Relaxed structures: Sr2PtIn6

Films of Sr2PtIn6 with (10-10) faces were cut to different thicknesses. Each has the bulk's composition, and bare surfaces. Indices refer to the conventional cell of the ordered crystal (P-3m1). The in-plane lattice was held at the bulk's, and all atoms relaxed.

Sr2PtIn6 (P-3m1), relaxed in PBEsol:
{"group": "P-3m1", "cell": {"a": 6.458, "c": 6.318}, "sites": [["In", "6i", 0.1717, 0.3435, 0.6857], ["Pt", "1a", 0, 0, 0], ["Sr", "2d", "1/3", "2/3", 0.1525]]}

The (10-10) surface of Sr2PtIn6 (P-3m1), 5.7 Å film, relaxed in r2SCAN:
9
Lattice="6.5137 0 0 0 6.4024 0 0 0 16.9466" pbc="T T F"
Sr 0 1.167 6.698
In 3.257 2.168 6.826
In 1.558 4.48 7.325
In 4.955 4.48 7.325
Pt 3.257 0 8.473
In 1.558 1.922 9.622
In 4.955 1.922 9.622
In 3.257 4.234 10.12
Sr 0 5.236 10.248

The (10-10) surface of Sr2PtIn6 (P-3m1), 5.7 Å film, relaxed in PBEsol:
9
Lattice="6.4578 0 0 0 6.3189 0 0 0 16.9466" pbc="T T F"
Sr 0 1.161 6.725
In 3.229 2.139 6.823
In 1.535 4.424 7.332
In 4.923 4.424 7.332
Pt 3.229 0 8.473
In 1.535 1.894 9.615
In 4.923 1.894 9.615
In 3.229 4.18 10.123
Sr 0 5.158 10.222

The (10-10) surface of Sr2PtIn6 (P-3m1), 11.4 Å film, relaxed in r2SCAN:
18
Lattice="6.5137 0 0 0 6.4024 0 0 0 22.6464" pbc="T T F"
Sr 0 1.095 6.571
In 3.257 2.018 6.598
In 1.612 4.423 7.416
In 4.902 4.423 7.416
Pt 3.257 6.39 8.555
In 1.569 2.043 9.422
In 4.944 2.043 9.422
In 3.257 4.331 10.377
Sr 0 5.437 10.378
Sr 3.257 0.966 12.268
In 0 2.072 12.269
In 1.687 4.359 13.224
In 4.826 4.359 13.224
Pt 0 0.012 14.091
In 1.645 1.98 15.231
In 4.869 1.98 15.231
In 0 4.384 16.048
Sr 3.257 5.307 16.075

The (10-10) surface of Sr2PtIn6 (P-3m1), 11.4 Å film, relaxed in PBEsol:
18
Lattice="6.4578 0 0 0 6.3189 0 0 0 22.6464" pbc="T T F"
Sr 0 1.081 6.629
In 3.229 1.978 6.636
In 1.582 4.351 7.438
In 4.876 4.351 7.438
Pt 3.229 6.287 8.56
In 1.555 2.001 9.447
In 4.903 2.001 9.447
In 3.229 4.275 10.407
Sr 0 5.34 10.381
In 0 2.044 12.239
Sr 3.229 0.979 12.265
In 1.674 4.318 13.2
In 4.784 4.318 13.2
Pt 0 0.032 14.087
In 1.647 1.967 15.208
In 4.811 1.967 15.208
In 0 4.341 16.01
Sr 3.229 5.238 16.018

The (10-10) surface of Sr2PtIn6 (P-3m1), 17.1 Å film, relaxed in r2SCAN:
27
Lattice="6.5137 0 0 0 6.4024 0 0 0 28.3462" pbc="T T F"
Sr 0 1.099 6.613
In 3.257 1.984 6.62
In 1.62 4.426 7.468
In 4.894 4.426 7.468
Pt 3.257 6.389 8.635
In 1.568 2.047 9.458
In 4.946 2.047 9.458
In 3.257 4.316 10.437
Sr 0 5.427 10.395
Sr 3.257 0.953 12.238
In 0 2.042 12.272
In 1.682 4.392 13.226
In 4.831 4.392 13.226
Pt 0 0 14.173
In 1.682 2.011 15.121
In 4.831 2.011 15.121
In 0 4.36 16.074
Sr 3.257 5.449 16.108
In 3.257 2.087 17.909
Sr 0 0.975 17.952
In 1.568 4.356 18.888
In 4.946 4.356 18.888
Pt 3.257 0.013 19.711
In 1.62 1.976 20.878
In 4.894 1.976 20.878
In 3.257 4.418 21.726
Sr 0 5.303 21.733

The (10-10) surface of Sr2PtIn6 (P-3m1), 17.1 Å film, relaxed in PBEsol:
27
Lattice="6.4578 0 0 0 6.3189 0 0 0 28.3462" pbc="T T F"
Sr 0 1.084 6.696
In 3.229 1.943 6.691
In 1.587 4.353 7.517
In 4.871 4.353 7.517
Pt 3.229 6.28 8.667
In 1.55 1.997 9.509
In 4.908 1.997 9.509
Sr 0 5.326 10.429
In 3.229 4.248 10.488
Sr 3.229 0.956 12.262
In 0 2.005 12.272
In 1.673 4.336 13.228
In 4.785 4.336 13.228
Pt 0 0 14.173
In 1.673 1.983 15.118
In 4.785 1.983 15.118
In 0 4.314 16.074
Sr 3.229 5.363 16.084
Sr 0 0.993 17.917
In 3.229 2.071 17.858
In 1.55 4.322 18.837
In 4.908 4.322 18.837
Pt 3.229 0.039 19.679
In 1.587 1.966 20.829
In 4.871 1.966 20.829
Sr 0 5.235 21.65
In 3.229 4.376 21.656

The (10-10) surface of Sr2PtIn6 (P-3m1), 22.8 Å film, relaxed in r2SCAN:
36
Lattice="6.5137 0 0 0 6.4024 0 0 0 34.046" pbc="T T F"
Sr 0 1.088 6.633
In 3.257 1.975 6.654
In 1.621 4.406 7.477
In 4.893 4.406 7.477
Pt 3.257 6.365 8.639
In 1.563 2.02 9.48
In 4.951 2.02 9.48
Sr 0 5.403 10.385
In 3.257 4.301 10.46
Sr 3.257 0.961 12.267
In 0 2.007 12.308
In 1.662 4.421 13.246
In 4.852 4.421 13.246
Pt 0 0.014 14.295
In 1.697 2.038 15.139
In 4.817 2.038 15.139
In 0 4.341 16.126
Sr 3.257 5.448 16.124
Sr 0 0.954 17.922
In 3.257 2.062 17.92
In 1.56 4.364 18.907
In 4.954 4.364 18.907
Pt 3.257 6.388 19.751
In 1.595 1.982 20.8
In 4.919 1.982 20.8
In 3.257 4.395 21.738
Sr 0 5.442 21.779
In 0 2.101 23.586
Sr 3.257 1 23.661
In 1.694 4.382 24.566
In 4.82 4.382 24.566
Pt 0 0.037 25.407
In 1.636 1.996 26.569
In 4.878 1.996 26.569
In 0 4.427 27.392
Sr 3.257 5.314 27.413

The (10-10) surface of Sr2PtIn6 (P-3m1), 22.8 Å film, relaxed in PBEsol:
36
Lattice="6.4578 0 0 0 6.3189 0 0 0 34.046" pbc="T T F"
Sr 0 1.075 6.744
In 3.229 1.937 6.753
In 1.587 4.337 7.552
In 4.87 4.337 7.552
Pt 3.229 6.26 8.698
In 1.546 1.975 9.561
In 4.911 1.975 9.561
Sr 0 5.304 10.444
In 3.229 4.242 10.541
Sr 3.229 0.97 12.32
In 0 1.969 12.336
In 1.652 4.373 13.273
In 4.806 4.373 13.273
Pt 0 0.018 14.332
In 1.69 2.016 15.161
In 4.768 2.016 15.161
Sr 3.229 5.363 16.133
In 0 4.287 16.151
Sr 0 0.956 17.913
In 3.229 2.032 17.895
In 1.539 4.303 18.885
In 4.919 4.303 18.885
Pt 3.229 6.301 19.714
In 1.577 1.946 20.773
In 4.88 1.946 20.773
In 3.229 4.35 21.71
Sr 0 5.349 21.726
In 0 2.077 23.505
Sr 3.229 1.015 23.602
In 1.682 4.344 24.485
In 4.775 4.344 24.485
Pt 0 0.058 25.348
In 1.641 1.982 26.494
In 4.816 1.982 26.494
In 0 4.382 27.293
Sr 3.229 5.244 27.302
